Tetragonal Sr4ZnO5 from first principles

Sr4ZnO5 was built from Sr4CaO5 (I4/m) by replacing Ca by Zn.

Method
VASP relaxed the cell in PBEsol, with PBE PAW potentials (O, Zn, Sr_sv), a 520 eV cutoff, Gaussian smearing of 0.02 eV. That geometry also served for the hybrid HSE06 (Quantum ESPRESSO) and MVS (VASP). A copy was also relaxed with the machine-learned potential MACE-MPA-0.

Computing times, on virtual CPUs of a shared AMD EPYC server
Method | k-points | One run
PBEsol (VASP) | 6×6×6 | not given
MVS (VASP) | 6×6×6 | not given
HSE06 (Quantum ESPRESSO) | 3×3×3 | 11 min on 16 CPUs
B1WC (VASP) | 3×3×3 | not given
MACE-MPA-0 | n/a | under 1 s on 1 CPU
One run is the wall time to compute the 10-atom cell from scratch, at fixed geometry with those k-points, plus any analysis of its bands, orbitals and charges, which differs between methods. Semilocal runs correct the energies, forces and stresses of B1WC (VASP) for a coarse k-mesh, and a single run's time leaves them out.

A machine-learned potential finds that this structure, once disturbed, distorts and gains at least 43 meV per atom. MVS is the meta-GGA “made very simple”, a forerunner of SCAN.

Structure
The crystal is tetragonal (I4/m). Its primitive cell in fractional coordinates:
a, b, c = 6.083, 6.083, 6.083 Å; α, β, γ = 99.95°, 99.95°, 130.87°
O 0.5 0.5 0
O 0.0903 0.7217 0.812
O 0.9097 0.2783 0.188
O 0.2783 0.0903 0.3686
O 0.7217 0.9097 0.6314
Zn 0 0 0
Sr 0.206 0.3992 0.6052
Sr 0.794 0.6008 0.3948
Sr 0.6008 0.206 0.8068
Sr 0.3992 0.794 0.1932

Sr has 6 O at 2.43 to 2.68 Å; Zn has 6 O at 2.29 to 2.53 Å.

Stability
At 0 K, PBEsol finds a vibration that is very soft or unstable.

Properties
Property | Method and value
Band gap (eV) | PBEsol gives 2.57, HSE06 gives 4.03, MVS gives 3.71
Formation energy (eV/atom) | PBEsol gives −2.441, MACE-MPA-0 gives −2.484
Volume per atom (Å³) | PBEsol gives 15.48, MACE-MPA-0 gives 16.11
Harmonic-mean electron mass (m_e) | PBEsol gives 0.348, MVS gives 0.397

In PBEsol the gap is indirect; the valence edge is mainly O p.